Relaxed structures: Na2ThP2

In Na2ThP2, every P atom was replaced by As or Sb. Each began in the structure of Na2ThP2, and the atoms and the lattice relaxed within its symmetry.

Na2ThP2 (P-3m1), relaxed in HSE06 (our DFT code):
{"group": "P-3m1", "cell": {"a": 4.366, "c": 7.401}, "sites": [["Na", "2d", "1/3", "2/3", 0.3781], ["P", "2d", "1/3", "2/3", 0.7954], ["Th", "1a", 0, 0, 0]]}

Na2ThP2 (P-3m1), relaxed in PBEsol (our DFT code):
{"group": "P-3m1", "cell": {"a": 4.355, "c": 7.314}, "sites": [["Na", "2d", "1/3", "2/3", 0.3771], ["P", "2d", "1/3", "2/3", 0.7984], ["Th", "1a", 0, 0, 0]]}

Na2ThP2 (P-3m1), relaxed in PBEsol+SOC (VASP):
{"group": "P-3m1", "cell": {"a": 4.353, "c": 7.309}, "sites": [["Na", "2d", "1/3", "2/3", 0.3771], ["P", "2d", "1/3", "2/3", 0.7985], ["Th", "1a", 0, 0, 0]]}

Na2ThP2 (P-3m1), relaxed in r2SCAN+SOC (our DFT code):
{"group": "P-3m1", "cell": {"a": 4.381, "c": 7.385}, "sites": [["Na", "2d", "1/3", "2/3", 0.3788], ["P", "2d", "1/3", "2/3", 0.7944], ["Th", "1a", 0, 0, 0]]}

Na2ThP2 (P-3m1), relaxed in HSEsol (VASP):
{"group": "P-3m1", "cell": {"a": 4.342, "c": 7.349}, "sites": [["Na", "2d", "1/3", "2/3", 0.3786], ["P", "2d", "1/3", "2/3", 0.7957], ["Th", "1a", 0, 0, 0]]}

Na2ThAs2 (P-3m1), relaxed in HSE06 (our DFT code):
{"group": "P-3m1", "cell": {"a": 4.474, "c": 7.592}, "sites": [["As", "2d", "1/3", "2/3", 0.794], ["Na", "2d", "1/3", "2/3", 0.378], ["Th", "1a", 0, 0, 0]]}

Na2ThAs2 (P-3m1), relaxed in PBEsol (our DFT code):
{"group": "P-3m1", "cell": {"a": 4.46, "c": 7.497}, "sites": [["As", "2d", "1/3", "2/3", 0.797], ["Na", "2d", "1/3", "2/3", 0.3769], ["Th", "1a", 0, 0, 0]]}

Na2ThAs2 (P-3m1), relaxed in r2SCAN+SOC (our DFT code):
{"group": "P-3m1", "cell": {"a": 4.484, "c": 7.565}, "sites": [["As", "2d", "1/3", "2/3", 0.7927], ["Na", "2d", "1/3", "2/3", 0.3786], ["Th", "1a", 0, 0, 0]]}

Na2ThSb2 (P-3m1), relaxed in HSE06 (our DFT code):
{"group": "P-3m1", "cell": {"a": 4.754, "c": 8.054}, "sites": [["Na", "2d", "1/3", "2/3", 0.3789], ["Sb", "2d", "1/3", "2/3", 0.7912], ["Th", "1a", 0, 0, 0]]}

Na2ThSb2 (P-3m1), relaxed in PBEsol (our DFT code):
{"group": "P-3m1", "cell": {"a": 4.74, "c": 7.935}, "sites": [["Na", "2d", "1/3", "2/3", 0.3776], ["Sb", "2d", "1/3", "2/3", 0.7941], ["Th", "1a", 0, 0, 0]]}

Na2ThSb2 (P-3m1), relaxed in PBEsol+SOC (VASP):
{"group": "P-3m1", "cell": {"a": 4.741, "c": 7.939}, "sites": [["Na", "2d", "1/3", "2/3", 0.3774], ["Sb", "2d", "1/3", "2/3", 0.7941], ["Th", "1a", 0, 0, 0]]}

Na2ThSb2 (P-3m1), relaxed in r2SCAN+SOC (our DFT code):
{"group": "P-3m1", "cell": {"a": 4.772, "c": 8.039}, "sites": [["Na", "2d", "1/3", "2/3", 0.3789], ["Sb", "2d", "1/3", "2/3", 0.79], ["Th", "1a", 0, 0, 0]]}

Na2ThSb2 (P-3m1), relaxed in HSEsol (VASP):
{"group": "P-3m1", "cell": {"a": 4.721, "c": 7.994}, "sites": [["Na", "2d", "1/3", "2/3", 0.379], ["Sb", "2d", "1/3", "2/3", 0.7916], ["Th", "1a", 0, 0, 0]]}

Na2ThAs2 (P-3m1), held on the lattice of Na2ThP2, relaxed in HSE06 (our DFT code):
{"group": "P-3m1", "cell": {"a": 4.366, "c": 7.401}, "sites": [["As", "2d", "1/3", "2/3", 0.7879], ["Na", "2d", "1/3", "2/3", 0.3841], ["Th", "1a", 0, 0, 0]]}

Na2ThAs2 (P-3m1), held on the lattice of Na2ThP2, relaxed in PBEsol (our DFT code):
{"group": "P-3m1", "cell": {"a": 4.355, "c": 7.314}, "sites": [["As", "2d", "1/3", "2/3", 0.7906], ["Na", "2d", "1/3", "2/3", 0.383], ["Th", "1a", 0, 0, 0]]}

Na2ThAs2 (P-3m1), held on the lattice of Na2ThP2, relaxed in r2SCAN+SOC (our DFT code):
{"group": "P-3m1", "cell": {"a": 4.381, "c": 7.385}, "sites": [["As", "2d", "1/3", "2/3", 0.7872], ["Na", "2d", "1/3", "2/3", 0.384], ["Th", "1a", 0, 0, 0]]}
